Relaxed structures: IrCo3Si2

One point defect at a time was put into IrCo3Si2: Si vacancy (10-fold site); Si-on-Co antisite (next to 4 Co, 4 Ir and 5 Si); O interstitial. The perfect cell has 24 atoms. Its lattice was held, and the atoms relaxed.

IrCo3Si2 (Pmc21), spin-polarized, relaxed in r2SCAN:
{"group": "Pmc2_1", "cell": {"a": 3.731, "b": 6.977, "c": 5.265}, "sites": [["Co", "2a", 0, 0.0386, 0.9993], ["Co", "2a", 0, 0.3087, 0.3737], ["Co", "2b", 0.5, 0.1835, 0.69], ["Ir", "2b", 0.5, 0.4475, 0.0604], ["Si", "2a", 0, 0.3497, 0.8012], ["Si", "2b", 0.5, 0.1313, 0.2672]]}

A neutral Si vacancy (10-fold site) in IrCo3Si2 (Pmc21), 24-atom cell, spin-polarized, relaxed in r2SCAN:
23
Lattice="-3.7315 0 -5.2651 3.7315 0 -5.2651 0 -6.9773 0" pbc="T T T"
Co 0 -6.743 -10.466
Co 0 -2.348 -9.762
Co 0 -0.284 -7.844
Co 0 -4.795 -7.426
Si 0 -2.489 -6.849
Si -1.862 -6.057 -6.679
Si 1.862 -6.057 -6.679
Co -1.874 -1.27 -6.237
Co 1.874 -1.27 -6.237
Ir -1.812 -3.868 -5.599
Ir 1.812 -3.868 -5.599
Co 0 -6.624 -5.261
Co 0 -2.083 -4.619
Si 0 -4.471 -4.145
Si -1.875 -0.897 -4.001
Si 1.875 -0.897 -4.001
Co -2.067 -5.607 -3.721
Co 2.067 -5.607 -3.721
Ir -1.812 -3.101 -2.971
Ir 1.812 -3.101 -2.971
Co 0 -0.284 -2.637
Co 0 -4.894 -1.957
Si 0 -2.527 -1.481

A neutral Si vacancy (10-fold site) in IrCo3Si2 (Pmc21), 24-atom cell, spin-polarized, relaxed in PBEsol:
23
Lattice="-3.7241 0 -5.1105 3.7241 0 -5.1105 0 -7.051 0" pbc="T T T"
Co 0 -6.84 -10.206
Co 0 -2.182 -9.569
Co 0 -0.25 -7.65
Co 0 -4.919 -7.04
Si 0 -2.513 -6.628
Si -1.891 -6.072 -6.387
Si 1.891 -6.072 -6.387
Co -1.861 -1.263 -6.117
Co 1.861 -1.263 -6.117
Ir -1.879 -3.84 -5.409
Ir 1.879 -3.84 -5.409
Co 0 -6.796 -5.131
Co 0 -2.178 -4.389
Si 0 -4.654 -4.138
Si -1.866 -0.94 -3.837
Si 1.866 -0.94 -3.837
Co -2.002 -5.732 -3.598
Co 2.002 -5.732 -3.598
Ir -1.905 -3.223 -2.889
Ir 1.905 -3.223 -2.889
Co 0 -0.2 -2.582
Co 0 -4.849 -1.882
Si 0 -2.457 -1.625

A neutral Si-on-Co antisite (next to 4 Co, 4 Ir and 5 Si) in IrCo3Si2 (Pmc21), 24-atom cell, spin-polarized, relaxed in r2SCAN:
24
Lattice="-3.7315 0 -5.2651 3.7315 0 -5.2651 0 -6.9773 0" pbc="T T T"
Co 0 -6.771 -10.461
Si 0 -4.544 -9.921
Co 0 -2.203 -9.922
Co 0 -0.122 -7.712
Si 0 -4.801 -7.453
Si 0 -2.265 -6.87
Si -1.941 -6.157 -6.636
Si 1.941 -6.157 -6.636
Co -1.881 -1.313 -6.258
Co 1.881 -1.313 -6.258
Ir -1.602 -3.948 -5.642
Ir 1.602 -3.948 -5.642
Co 0 -6.666 -5.178
Co 0 -2.074 -4.548
Si 0 -4.559 -3.982
Si -1.92 -0.897 -4.013
Si 1.92 -0.897 -4.013
Co -1.97 -5.669 -3.615
Co 1.97 -5.669 -3.615
Ir -1.911 -3.125 -2.973
Ir 1.911 -3.125 -2.973
Co 0 -0.254 -2.628
Co 0 -4.815 -1.799
Si 0 -2.434 -1.655

A neutral Si-on-Co antisite (next to 4 Co, 4 Ir and 5 Si) in IrCo3Si2 (Pmc21), 24-atom cell, spin-polarized, relaxed in PBEsol:
24
Lattice="-3.7241 0 -5.1105 3.7241 0 -5.1105 0 -7.051 0" pbc="T T T"
Co 0 -6.835 -10.15
Si 0 -4.57 -9.618
Co 0 -2.226 -9.601
Co 0 -0.087 -7.523
Si 0 -4.86 -7.163
Si 0 -2.231 -6.73
Si -1.951 -6.205 -6.385
Si 1.951 -6.205 -6.385
Co -1.892 -1.31 -6.092
Co 1.892 -1.31 -6.092
Ir -1.635 -3.934 -5.478
Ir 1.635 -3.934 -5.478
Co 0 -6.782 -5.042
Co 0 -2.134 -4.41
Si 0 -4.679 -3.932
Si -1.906 -0.929 -3.841
Si 1.906 -0.929 -3.841
Co -1.954 -5.755 -3.535
Co 1.954 -5.755 -3.535
Ir -1.912 -3.201 -2.9
Ir 1.912 -3.201 -2.9
Co 0 -0.251 -2.547
Co 0 -4.843 -1.752
Si 0 -2.447 -1.642

A neutral O interstitial in IrCo3Si2 (Pmc21), 24-atom cell, spin-polarized, relaxed in r2SCAN:
25
Lattice="-3.7315 0 -5.2651 3.7315 0 -5.2651 0 -6.9773 0" pbc="T T T"
Co 0 -6.884 -10.492
Si 0 -4.801 -10.11
Co 0 -2.193 -9.735
O 0 -3.867 -8.718
Co 0 -0.264 -7.867
Co 0 -4.953 -7.197
Si 0 -2.307 -6.768
Si -1.882 -6.061 -6.647
Si 1.882 -6.061 -6.647
Co -1.864 -1.228 -6.223
Co 1.864 -1.228 -6.223
Ir -1.729 -3.8 -5.607
Ir 1.729 -3.8 -5.607
Co 0 -6.609 -5.232
Co 0 -2.016 -4.569
Si 0 -4.446 -4.094
Si -1.858 -0.832 -4.023
Si 1.858 -0.832 -4.023
Co -1.861 -5.662 -3.637
Co 1.861 -5.662 -3.637
Ir -1.757 -2.969 -2.928
Ir 1.757 -2.969 -2.928
Co 0 -0.267 -2.589
Co 0 -4.836 -1.876
Si 0 -2.416 -1.47

A neutral O interstitial in IrCo3Si2 (Pmc21), 24-atom cell, spin-polarized, relaxed in PBEsol:
25
Lattice="-3.7241 0 -5.1105 3.7241 0 -5.1105 0 -7.051 0" pbc="T T T"
Co 0 -6.927 -10.219
Si 0 -4.849 -9.692
Co 0 -2.173 -9.48
O 0 -3.825 -8.305
Co 0 -0.248 -7.661
Co 0 -5.033 -6.867
Si 0 -2.255 -6.586
Si -1.894 -6.087 -6.394
Si 1.894 -6.087 -6.394
Co -1.877 -1.213 -6.095
Co 1.877 -1.213 -6.095
Ir -1.783 -3.779 -5.445
Ir 1.783 -3.779 -5.445
Co 0 -6.803 -5.101
Co 0 -2.109 -4.384
Si 0 -4.642 -4.127
Si -1.858 -0.875 -3.855
Si 1.858 -0.875 -3.855
Co -1.857 -5.757 -3.556
Co 1.857 -5.757 -3.556
Ir -1.76 -3.079 -2.887
Ir 1.76 -3.079 -2.887
Co 0 -0.218 -2.546
Co 0 -4.844 -1.836
Si 0 -2.38 -1.503
